Relaxed structures: Ba3TiSn2O9

In Ba3TiSn2O9, one Ba atom in 6 (site 1 of 2) was replaced by La or Lu. All runs used one cell of 30 atoms, in which the atoms and the lattice relaxed.

La substituting for Ba (site 1 of 2) in Ba3TiSn2O9 (P-3m1), 1 in 6, relaxed in r2SCAN (VASP):
{"group": "P321", "cell": {"a": 5.808, "c": 14.161}, "sites": [["Ba", "1a", 0, 0, 0], ["Ba", "2d", "1/3", "2/3", 0.1673], ["Ba", "2d", "1/3", "2/3", 0.6671], ["La", "1b", 0, 0, 0.5], ["O", "3e", 0, 0.4891, 0], ["O", "3f", 0, 0.5615, 0.5], ["O", "6g", 0.1331, 0.3165, 0.3405], ["O", "6g", 0.1495, 0.8233, 0.825], ["Sn", "2d", "1/3", "2/3", 0.4148], ["Sn", "2d", "1/3", "2/3", 0.9134], ["Ti", "2c", 0, 0, 0.2494]]}

La substituting for Ba (site 1 of 2) in Ba3TiSn2O9 (P-3m1), 1 in 6, relaxed in PBEsol (VASP):
{"group": "P321", "cell": {"a": 5.791, "c": 14.097}, "sites": [["Ba", "1a", 0, 0, 0], ["Ba", "2d", "1/3", "2/3", 0.1665], ["Ba", "2d", "1/3", "2/3", 0.6668], ["La", "1b", 0, 0, 0.5], ["O", "3e", 0, 0.4793, 0], ["O", "3f", 0, 0.5696, 0.5], ["O", "6g", 0.1258, 0.3144, 0.3405], ["O", "6g", 0.1406, 0.8166, 0.8238], ["Sn", "2d", "1/3", "2/3", 0.4145], ["Sn", "2d", "1/3", "2/3", 0.9127], ["Ti", "2c", 0, 0, 0.25]]}

Lu substituting for Ba (site 1 of 2) in Ba3TiSn2O9 (P-3m1), 1 in 6, relaxed in r2SCAN (VASP):
30
Lattice="5.7977 0.0025 0.0015 -2.8967 5.0011 0.0068 0.0035 0.0211 14.1511" pbc="T T T"
O 0.354 4.816 0.24
Sn 2.867 1.698 1.186
O 2.872 3.719 1.702
Ba -0.014 3.38 2.378
O 1.47 0.982 2.505
O 4.362 1.045 2.492
Ti -0.017 0.128 3.497
O -1.543 4.07 4.531
O 1.513 4.09 4.518
O 0.007 1.555 4.769
Ba 2.89 1.694 4.752
Sn -0.012 3.371 5.838
O 2.874 0.095 6.997
Ba 5.789 0.022 7.062
O -1.437 2.581 7.153
O 1.424 2.603 7.162
Sn 2.891 1.701 8.324
Ba -0.008 3.355 9.426
O 4.337 0.72 9.533
O 1.453 0.743 9.582
O 2.929 3.353 9.703
Ti -0.024 0.064 10.627
O -0.081 1.792 11.653
Ba 2.849 1.689 11.814
O 1.554 4.301 12.086
O -1.636 4.39 12.252
Sn -0.033 3.342 13.022
Lu 5.563 0.163 13.962
O 1.275 1.975 14.041
O 4.444 2.143 14.061

Lu substituting for Ba (site 1 of 2) in Ba3TiSn2O9 (P-3m1), 1 in 6, relaxed in PBEsol (VASP):
30
Lattice="5.7788 0.004 0.0003 -2.886 4.9843 0.0051 0.0008 0.0147 14.1012" pbc="T T T"
O 0.369 4.798 0.254
Sn 2.854 1.704 1.187
O 2.872 3.735 1.684
Ba -0.014 3.367 2.362
O 1.461 0.995 2.521
O 4.353 1.056 2.501
Ti -0.019 0.119 3.483
O -1.549 4.029 4.483
O 1.517 4.051 4.467
Ba 2.879 1.685 4.74
O 0.006 1.507 4.774
Sn -0.013 3.354 5.804
O 2.856 0.106 6.95
Ba 5.769 0.018 7.041
O -1.43 2.58 7.138
O 1.419 2.612 7.146
Sn 2.881 1.692 8.301
Ba -0.01 3.339 9.376
O 4.331 0.686 9.497
O 1.446 0.711 9.556
O 2.927 3.332 9.7
Ti -0.026 0.058 10.595
O -0.083 1.801 11.576
Ba 2.835 1.679 11.777
O 1.556 4.306 12.044
O -1.65 4.396 12.216
Sn -0.039 3.336 12.965
Lu 5.542 0.159 13.916
O 1.258 1.949 13.984
O 4.424 2.121 13.996
